Sb4OSe4Te (Cm)

The starting structure is that of Sb2Se2Te (R3m), with half of the Te replaced by O in one ordered arrangement.

Method
Structure relaxed by PBE+D3(BJ) in the program VASP. Relaxed separately: the machine-learned potential SevenNet-0+D3(BJ).

Computing times, on virtual CPUs of a shared server
Method | k-points | One run
PBE+D3(BJ) (VASP) | 7×4×7 | 2.9 min on 6 CPUs
r2SCAN+rVV10 (VASP) | 7×4×7 | 10 min on 4 CPUs
SevenNet-0+D3(BJ) | n/a | under 1 s on 1 CPU
One run is the wall time to compute the 10-atom cell from scratch, at fixed geometry with those k-points, plus any analysis of its bands, orbitals and charges, which differs between methods.

A machine-learned potential finds that this structure, once disturbed, distorts and gains at least 10 meV per atom.

Structure
The crystal is monoclinic (Cm). Its primitive cell in POSCAR format:
Sb4OSe4Te
1.0
-3.9679 0 0
0 -6.8074 -0.0001
1.984 1.3684 9.7686
O Se Sb Te
1 4 4 1
Direct
0.1439 0.3966 0.2878
0.0172 0.0102 0.0344
0.3317 0.1073 0.6633
0.5076 0.5069 0.0152
0.8328 0.6 0.6655
0.9185 0.2985 0.8371
0.6071 0.2315 0.2143
0.411 0.803 0.8219
0.1134 0.6783 0.2268
0.7041 0.8969 0.4082

Properties
Method | Formation energy (eV/atom) | Volume per atom (Å³)
PBE+D3(BJ) | −0.330 | 26.39
SevenNet-0+D3(BJ) | −0.343 | 26.74

It has no band gap in PBE+D3(BJ).

Stability
At 0 K, SevenNet-0+D3(BJ) finds it unstable, with imaginary vibration at the zone centre (down to 39i cm⁻¹).